Relaxed structures: CaGd2O4

One point defect at a time was put into CaGd2O4: O vacancy; Gd vacancy. The perfect cell has 28 atoms. Its lattice was held, and the atoms relaxed.

CaGd2O4 (Fd-3m), spin-polarized, relaxed in r2SCAN:
{"group": "Fd-3m", "origin": 2, "cell": {"a": 9.734}, "sites": [["Ca", "8a", 0.125, 0.125, 0.125], ["Gd", "16d", 0, 0, 0.5], ["O", "32e", 0.012, 0.012, 0.738]]}

A neutral O vacancy in CaGd2O4 (Fd-3m), 28-atom cell, spin-polarized, relaxed in PBEsol:
27
Lattice="0 -4.8327 -4.8327 0 -4.8327 4.8327 -9.6653 0 0" pbc="T T T"
O -1.105 -3.763 -3.763
O -8.582 -5.916 -3.74
Gd -1.208 -6.032 -3.57
Gd -8.472 -3.606 -3.606
O -3.499 -6.162 -3.499
O -6.16 -3.517 -3.517
Ca -2.493 -2.485 -2.485
O -3.499 -8.332 -1.329
O -1.323 -6.146 -1.313
O -8.326 -3.493 -1.311
O -6.146 -1.326 -1.326
Gd -1.208 -8.402 -1.199
Gd -3.655 -6.052 -1.22
Gd -6.04 -3.639 -1.216
Gd -8.386 -1.194 -1.194
O -8.582 -8.572 -1.084
O -5.942 -5.935 -1.103
O -3.757 -3.766 -1.103
Ca -0.009 -4.795 0.037
Ca -4.793 -0.012 -0.012
O -3.757 -5.935 1.067
O -5.914 -3.744 1.089
Gd -6.04 -6.048 1.194
Gd -3.604 -3.637 1.196
O -8.326 -6.144 1.339
O -1.313 -3.476 1.357
Ca -7.252 -2.425 2.407

A neutral O vacancy in CaGd2O4 (Fd-3m), 28-atom cell, spin-polarized, relaxed in r2SCAN:
27
Lattice="0 -4.867 -4.867 0 -4.867 4.867 -9.734 0 0" pbc="T T T"
O -8.642 -5.962 -3.77
O -1.111 -3.791 -3.791
Gd -1.218 -6.077 -3.603
Gd -8.529 -3.638 -3.638
O -3.524 -6.202 -3.519
O -6.201 -3.543 -3.543
Ca -2.509 -2.502 -2.502
O -3.524 -8.386 -1.335
O -1.33 -6.185 -1.318
O -8.383 -3.522 -1.324
O -6.189 -1.336 -1.336
Gd -1.218 -8.47 -1.21
Gd -3.675 -6.091 -1.224
Gd -6.083 -3.663 -1.224
Gd -8.458 -1.209 -1.209
O -8.642 -8.637 -1.095
O -5.981 -5.976 -1.109
O -3.785 -3.789 -1.106
Ca -0.009 -4.83 0.037
Ca -4.83 -0.013 -0.013
O -3.785 -5.973 1.078
O -5.958 -3.769 1.098
Gd -6.083 -6.091 1.204
Gd -3.635 -3.659 1.208
O -8.383 -6.191 1.345
O -1.325 -3.498 1.369
Ca -7.302 -2.44 2.427

A neutral Gd vacancy in CaGd2O4 (Fd-3m), 28-atom cell, spin-polarized, relaxed in PBEsol:
{"group": "P2/m", "cell": {"a": 6.834, "b": 6.834, "c": 9.665, "beta": 90.0}, "sites": [["Ca", "2m", 0.2449, 0, 0.8839], ["Ca", "2n", 0.2292, 0.5, 0.6269], ["Gd", "1b", 0, 0.5, 0], ["Gd", "1c", 0, 0, 0.5], ["Gd", "1e", 0.5, 0.5, 0], ["Gd", "4o", 0.2656, 0.2455, 0.2557], ["O", "2m", 0.0321, 0, 0.2602], ["O", "2m", 0.4668, 0, 0.22], ["O", "2n", 0.0357, 0.5, 0.2299], ["O", "2n", 0.4861, 0.5, 0.2384], ["O", "4o", 0.2105, 0.2473, 0.4815], ["O", "4o", 0.2475, 0.2806, 0.0131]]}

A neutral Gd vacancy in CaGd2O4 (Fd-3m), 28-atom cell, spin-polarized, relaxed in r2SCAN:
{"group": "P2/m", "cell": {"a": 6.883, "b": 6.883, "c": 9.734, "beta": 90.0}, "sites": [["Ca", "2m", 0.2434, 0, 0.8819], ["Ca", "2n", 0.2301, 0.5, 0.6348], ["Gd", "1b", 0, 0.5, 0], ["Gd", "1c", 0, 0, 0.5], ["Gd", "1e", 0.5, 0.5, 0], ["Gd", "4o", 0.2659, 0.2452, 0.253], ["O", "2m", 0.0329, 0, 0.2606], ["O", "2m", 0.472, 0, 0.2294], ["O", "2n", 0.0368, 0.5, 0.2299], ["O", "2n", 0.4858, 0.5, 0.2382], ["O", "4o", 0.203, 0.256, 0.4839], ["O", "4o", 0.2485, 0.2783, 0.0129]]}
